Relaxed structures: Ga3Al2P5

Films of Ga3Al2P5 were cut with (010) or (100) faces. Each has the bulk's composition, and bare surfaces. Indices refer to the conventional cell of the ordered crystal (Imm2). On the cubic axes of the simpler crystal in which Al and Ga aren't told apart, (010) is of the type {110} and (100) is of the type {110}. The in-plane lattice was held at the bulk's, and all atoms relaxed.

Ga3Al2P5 (Imm2), relaxed in HSE06 (our DFT code):
{"group": "Imm2", "cell": {"a": 3.871, "b": 19.343, "c": 5.466}, "sites": [["Al", "4d", 0, 0.4, 0.9998], ["Ga", "2a", 0, 0, 0], ["Ga", "4d", 0, 0.2001, 0], ["P", "2b", 0, 0.5, 0.2494], ["P", "4d", 0, 0.1, 0.2506], ["P", "4d", 0, 0.3, 0.2499]]}

Ga3Al2P5 (Imm2), relaxed in r2SCAN (our DFT code):
{"group": "Imm2", "cell": {"a": 3.866, "b": 19.32, "c": 5.459}, "sites": [["Al", "4d", 0, 0.1001, 0.9997], ["Ga", "2b", 0, 0.5, 0.9999], ["Ga", "4d", 0, 0.2999, 0.0001], ["P", "2a", 0, 0, 0.2498], ["P", "4d", 0, 0.2001, 0.2503], ["P", "4d", 0, 0.4, 0.2499]]}

Ga3Al2P5 (Imm2), relaxed in PBEsol+D3(BJ) (GPAW):
{"group": "Imm2", "cell": {"a": 3.849, "b": 19.229, "c": 5.431}, "sites": [["Al", "4d", 0, 0.0999, 0.9997], ["Ga", "2b", 0, 0.5, 0.9999], ["Ga", "4d", 0, 0.3, 0.0001], ["P", "2a", 0, 0, 0.2484], ["P", "4d", 0, 0.1996, 0.2491], ["P", "4d", 0, 0.4, 0.252]]}

The (010) surface of Ga3Al2P5 (Imm2), 9.6 Å film, relaxed in HSE06 (our DFT code):
10
Lattice="5.466 0 0 0 3.8706 0 0 0 20.7234" pbc="T T F"
P 1.407 1.935 6.318
Ga 0.282 0 6.929
P 3.976 0 8.436
Al 2.612 1.935 8.356
Ga 5.375 0 10.362
P 1.301 1.935 10.362
P 3.976 0 12.288
Al 2.612 1.935 12.367
Ga 0.282 0 13.795
P 1.407 1.935 14.406

The (010) surface of Ga3Al2P5 (Imm2), 9.6 Å film, relaxed in PBEsol (our DFT code):
10
Lattice="5.4475 0 0 0 3.8587 0 0 0 20.7234" pbc="T T F"
P 1.406 1.929 6.312
Ga 0.293 0 6.956
P 3.961 0 8.443
Al 2.595 1.929 8.36
Ga 5.354 0 10.362
P 1.289 1.929 10.362
P 3.961 0 12.28
Al 2.595 1.929 12.363
Ga 0.293 0 13.768
P 1.406 1.929 14.411

The (010) surface of Ga3Al2P5 (Imm2), 9.6 Å film, relaxed in r2SCAN (our DFT code):
10
Lattice="5.4593 0 0 0 3.8659 0 0 0 20.7234" pbc="T T F"
P 1.4 1.933 6.32
Ga 0.283 0 6.932
P 3.975 0 8.437
Al 2.61 1.933 8.357
Ga 5.37 0 10.362
P 1.297 1.933 10.362
P 3.975 0 12.286
Al 2.61 1.933 12.366
Ga 0.283 0 13.792
P 1.4 1.933 14.403

The (010) surface of Ga3Al2P5 (Imm2), 9.6 Å film, relaxed in PBEsol+D3(BJ) (GPAW):
10
Lattice="5.4308 0 0 0 3.8494 0 0 0 20.7234" pbc="T T F"
P 1.425 1.925 6.3
Ga 0.291 0 6.953
P 3.932 0 8.446
Al 2.579 1.925 8.361
Ga 5.333 0 10.362
P 1.294 1.925 10.362
P 3.932 0 12.277
Al 2.579 1.925 12.363
Ga 0.291 0 13.77
P 1.425 1.925 14.424

The (100) surface of Ga3Al2P5 (Imm2), 7.7 Å film, relaxed in HSE06 (our DFT code):
40
Lattice="5.466 0 0 0 19.3427 0 0 0 18.7882" pbc="T T F"
P 1.37 1.934 6.294
P 1.36 5.8 6.292
P 1.36 9.671 6.295
P 1.36 13.543 6.292
P 1.37 17.409 6.294
Ga 2.483 0 6.945
Ga 2.484 3.871 6.936
Al 2.467 7.737 6.939
Al 2.467 11.606 6.939
Ga 2.484 15.472 6.936
Al 0.138 1.935 8.306
Ga 0.128 5.805 8.317
Ga 0.127 9.671 8.318
Ga 0.128 13.538 8.317
Al 0.138 17.407 8.306
P 4.236 0 8.471
P 4.231 3.866 8.471
P 4.216 7.738 8.476
P 4.216 11.605 8.476
P 4.231 15.477 8.471
P 1.483 1.934 10.312
P 1.498 5.806 10.317
P 1.503 9.671 10.317
P 1.498 13.537 10.317
P 1.483 17.409 10.312
Ga 2.86 0 10.471
Ga 2.861 3.867 10.471
Al 2.871 7.736 10.482
Al 2.871 11.607 10.482
Ga 2.861 15.476 10.471
Al 5.2 1.934 11.849
Ga 5.216 9.671 11.843
Al 5.2 17.409 11.849
Ga 5.217 5.801 11.852
Ga 5.217 13.542 11.852
P 4.093 0 12.493
P 4.093 3.871 12.496
P 4.103 7.737 12.495
P 4.103 11.605 12.495
P 4.093 15.471 12.496

The (100) surface of Ga3Al2P5 (Imm2), 7.7 Å film, relaxed in PBEsol (our DFT code):
40
Lattice="5.4475 0 0 0 19.2802 0 0 0 18.7882" pbc="T T F"
P 1.369 1.927 6.283
P 1.341 5.773 6.292
P 1.337 9.64 6.292
P 1.341 13.507 6.292
P 1.369 17.353 6.283
Ga 2.469 0 6.968
Ga 2.468 3.857 6.96
Al 2.447 7.71 6.965
Al 2.447 11.57 6.965
Ga 2.468 15.423 6.96
Al 0.149 1.931 8.305
Ga 0.135 5.785 8.324
Ga 0.135 9.64 8.323
Ga 0.135 13.495 8.324
Al 0.149 17.349 8.305
P 4.227 0 8.478
P 4.221 3.857 8.478
P 4.214 7.713 8.484
P 4.214 11.567 8.484
P 4.221 15.423 8.478
P 1.49 1.927 10.305
P 1.497 5.783 10.311
P 1.504 9.64 10.31
P 1.497 13.497 10.311
P 1.49 17.353 10.305
Ga 2.859 0 10.465
Ga 2.859 3.855 10.464
Al 2.873 7.709 10.484
Al 2.873 11.571 10.484
Ga 2.859 15.425 10.464
Al 5.171 1.93 11.823
Ga 5.192 5.783 11.828
Ga 5.192 9.64 11.821
Ga 5.192 13.497 11.828
Al 5.171 17.35 11.823
P 4.061 0 12.496
P 4.065 3.867 12.496
P 4.092 7.713 12.505
P 4.092 11.567 12.505
P 4.065 15.413 12.496

The (100) surface of Ga3Al2P5 (Imm2), 7.7 Å film, relaxed in r2SCAN (our DFT code):
40
Lattice="5.4593 0 0 0 19.3196 0 0 0 18.7882" pbc="T T F"
P 1.374 1.93 6.3
P 1.354 5.785 6.299
P 1.354 9.66 6.299
P 1.354 13.535 6.299
P 1.374 17.389 6.3
Ga 2.482 0 6.948
Ga 2.481 3.864 6.939
Al 2.466 7.725 6.928
Al 2.466 11.595 6.928
Ga 2.481 15.456 6.939
Al 0.138 1.934 8.31
Ga 0.127 5.798 8.322
Ga 0.127 9.66 8.319
Ga 0.127 13.522 8.322
Al 0.138 17.385 8.31
P 4.229 0 8.471
P 4.224 3.864 8.469
P 4.212 7.728 8.469
P 4.212 11.591 8.469
P 4.224 15.455 8.469
P 1.482 1.931 10.319
P 1.494 5.795 10.319
P 1.5 9.66 10.317
P 1.494 13.524 10.319
P 1.482 17.388 10.319
Ga 2.857 0 10.469
Ga 2.857 3.862 10.466
Al 2.868 7.725 10.478
Al 2.868 11.594 10.478
Ga 2.857 15.458 10.466
Ga 5.21 5.796 11.849
Ga 5.211 9.66 11.84
Ga 5.21 13.524 11.849
Al 5.196 1.935 11.86
Al 5.196 17.385 11.86
P 4.084 0 12.489
P 4.084 3.875 12.489
P 4.104 7.73 12.488
P 4.104 11.59 12.488
P 4.084 15.445 12.489

The (100) surface of Ga3Al2P5 (Imm2), 7.7 Å film, relaxed in PBEsol+D3(BJ) (GPAW):
40
Lattice="5.4308 0 0 0 19.2298 0 0 0 18.7882" pbc="T T F"
P 1.342 1.926 6.256
P 1.334 5.778 6.259
P 1.334 9.615 6.271
P 1.334 13.451 6.259
P 1.342 17.304 6.256
Ga 2.459 0 6.957
Ga 2.459 3.855 6.951
Al 2.441 7.697 6.965
Al 2.441 11.533 6.965
Ga 2.459 15.375 6.951
Al 0.156 1.924 8.289
Ga 0.146 5.774 8.314
Ga 0.142 9.615 8.322
Ga 0.146 13.456 8.314
Al 0.156 17.306 8.289
P 4.227 0 8.477
P 4.218 3.838 8.482
P 4.189 7.693 8.5
P 4.189 11.537 8.5
P 4.218 15.392 8.482
P 1.474 1.922 10.289
P 1.502 5.777 10.306
P 1.511 9.615 10.311
P 1.502 13.453 10.306
P 1.474 17.308 10.289
Ga 2.858 0 10.466
Ga 2.861 3.841 10.474
Al 2.871 7.691 10.499
Al 2.871 11.538 10.499
Ga 2.861 15.388 10.474
Al 5.157 1.918 11.823
Ga 5.174 5.76 11.837
Ga 5.174 9.615 11.831
Ga 5.174 13.47 11.837
Al 5.157 17.311 11.823
P 4.049 0 12.517
P 4.05 3.837 12.529
P 4.057 7.689 12.532
P 4.057 11.541 12.532
P 4.05 15.393 12.529
